Relaxed structures: V2TiMoO8

Films of V2TiMoO8 were cut with (001) or (010) faces. Each has the bulk's composition, and bare surfaces. Indices refer to the conventional cell of the ordered crystal (Immm). The in-plane lattice was held at the bulk's, and all atoms relaxed.

The (001) surface of V2TiMoO8 (Immm), 9.8 Å film, spin-polarized, relaxed in PBEsol:
36
Lattice="5.7385 0 0 0 6.5022 0 0 0 22.2449" pbc="T T F"
O 1.406 0 6.554
O 4.332 0 6.554
Mo 2.869 0 7.566
O 2.869 2.014 7.629
O 2.869 4.489 7.629
O 0 2.009 7.669
O 0 4.493 7.669
Ti 0 0 7.921
V 1.409 3.251 7.963
V 4.329 3.251 7.963
O 1.483 0 9.111
O 4.256 0 9.111
O 1.437 3.251 9.721
O 4.301 3.251 9.721
V 1.497 0 11.122
V 4.241 0 11.122
O 0 1.282 11.122
O 2.869 1.33 11.122
Mo 0 3.251 11.122
Ti 2.869 3.251 11.122
O 0 5.221 11.122
O 2.869 5.172 11.122
O 1.437 3.251 12.524
O 4.301 3.251 12.524
O 1.483 0 13.134
O 4.256 0 13.134
Ti 0 0 14.324
V 1.409 3.251 14.282
V 4.329 3.251 14.282
O 0 2.009 14.575
O 2.869 2.014 14.616
O 0 4.493 14.575
O 2.869 4.489 14.616
Mo 2.869 0 14.679
O 1.406 0 15.69
O 4.332 0 15.69

The (010) surface of V2TiMoO8 (Immm), 9.8 Å film, spin-polarized, relaxed in r2SCAN:
36
Lattice="6.5508 0 0 0 5.8398 0 0 0 22.1021" pbc="T T F"
O 3.275 0 6.586
O 3.275 2.92 6.631
V 3.275 1.444 7.628
O 1.252 1.474 7.576
O 5.298 1.474 7.576
O 1.252 4.366 7.576
V 3.275 4.396 7.628
O 5.298 4.366 7.576
Mo 0 0 7.936
Ti 0 2.92 7.946
O 3.275 0 9.055
O 3.275 2.92 9.101
O 0 0 9.723
O 0 2.92 9.731
Ti 3.275 0 11.051
O 1.942 1.447 11.051
O 4.609 1.447 11.051
V 0 1.47 11.051
Mo 3.275 2.92 11.051
V 0 4.37 11.051
O 1.942 4.392 11.051
O 4.609 4.392 11.051
O 0 0 12.379
O 0 2.92 12.371
O 3.275 0 13.048
O 3.275 2.92 13.001
Mo 0 0 14.167
Ti 0 2.92 14.156
V 3.275 1.444 14.474
O 1.252 1.474 14.526
O 5.298 1.474 14.526
O 1.252 4.366 14.526
V 3.275 4.396 14.474
O 5.298 4.366 14.526
O 3.275 0 15.516
O 3.275 2.92 15.471

The (010) surface of V2TiMoO8 (Immm), 9.8 Å film, spin-polarized, relaxed in PBEsol:
36
Lattice="6.5572 0 0 0 5.7385 0 0 0 22.1021" pbc="T T F"
O 3.279 0 6.57
O 3.279 2.869 6.619
O 1.279 1.432 7.569
V 3.279 1.415 7.633
O 5.278 1.432 7.569
O 1.279 4.306 7.569
V 3.279 4.323 7.633
O 5.278 4.306 7.569
Mo 0 0 7.938
Ti 0 2.869 7.927
O 3.279 0 9.043
O 3.279 2.869 9.094
O 0 0 9.739
O 0 2.869 9.726
Ti 3.279 0 11.051
O 1.923 1.435 11.051
O 4.635 1.435 11.051
V 0 1.461 11.051
Mo 3.279 2.869 11.051
V 0 4.277 11.051
O 1.923 4.303 11.051
O 4.635 4.303 11.051
O 0 0 12.363
O 0 2.869 12.376
O 3.279 2.869 13.008
O 3.279 0 13.059
Mo 0 0 14.164
Ti 0 2.869 14.175
O 1.279 1.432 14.533
V 3.279 1.415 14.469
O 5.278 1.432 14.533
O 1.279 4.306 14.533
V 3.279 4.323 14.469
O 5.278 4.306 14.533
O 3.279 0 15.532
O 3.279 2.869 15.483
